Hf3Zn2Ga (P4/mmm)

This crystal was built from Hf3Zn2In (P4/mmm) by replacing In by Ga.

r2SCAN: meta-GGA DFT (our DFT code), gave the structure
HSE06: hybrid DFT (our DFT code), relaxed for itself

Computing times, on virtual CPUs of a shared Intel Xeon server
Method | k-points | One run
r2SCAN (our DFT code) | 12×12×3 | 92 s on 1 CPU
LAK (VASP) | 12×12×3 | not given
HSE06 (our DFT code) | 10×10×3 | 52 s on 6 CPUs
One run is the wall time to compute the 6-atom cell from scratch, at fixed geometry with those k-points, plus any analysis of its bands, orbitals and charges, which differs between methods.

The plasma energy is the unscreened one, from the bands' slopes on the Fermi surface, which was sampled on a fine grid of its own, and not on the k-mesh. It is not the plasmon's energy, which is shifted by transitions between bands. Among metals that have been measured, Drude fits to optical data mostly come within 10% of such values for simple and noble metals. They are up to about 40% lower for transition metals and their compounds, and lower still for strongly correlated ones. The mean over directions is a root mean square, and can be far from the value in any one direction: here the values in the basal plane and along c differ by a factor of up to 1.8. Spin-orbit coupling can matter with Hf: in tests on metals with 5d elements, it lowered the plasma energy by 5% typically and 17% at most. The resistivity is only the part that phonons cause in a perfect, ordered crystal, by the Boltzmann equation with harmonic phonons and no thermal expansion. In tests, half of 74 compounds measured 1.1 to 2 times r2SCAN's value, or 1.2 to 2.1 times PBEsol's, in part from their defects. A quarter measured more, carbides often several times as much, and a few about a third less than was computed. Spin-orbit coupling is left out, and can matter with Hf: in tests with Ta, W, Re, Ir and Pt, leaving it out put the resistivity 4 to 36% low. The mean over directions is the inverse of the mean conductivity, and is near a polycrystal's value. HSE06 tends to make a metal's bands too wide and its moments too large, so a GGA is often nearer to measurement.

data_Hf3Zn2Ga
_symmetry_space_group_name_H-M 'P4/mmm'
_symmetry_Int_Tables_number 123
_cell_length_a 3.082
_cell_length_b 3.082
_cell_length_c 11.241
_cell_angle_alpha 90
_cell_angle_beta 90
_cell_angle_gamma 90
loop_
_atom_site_label
_atom_site_fract_x
_atom_site_fract_y
_atom_site_fract_z
Zn1 0.5 0.5 0.1638
Ga1 0.5 0.5 0.5
Hf1 0 0 0
Hf2 0 0 0.3307

At 0 K, r2SCAN finds no imaginary vibration in a supercell of 192 atoms.

Property | Method and value
Formation energy (eV/atom) | r2SCAN gives −0.274, HSE06 gives −0.231
Volume per atom (Å³) | r2SCAN gives 17.80, HSE06 gives 18.14
Resistivity from phonons at 300 K (mean over directions), in μΩ cm | r2SCAN gives 33.2
Drude plasma energy (mean over directions), in eV | r2SCAN gives 3.51

It has no band gap in r2SCAN, and the states at the Fermi level are mainly Hf d. It has none in HSE06 either.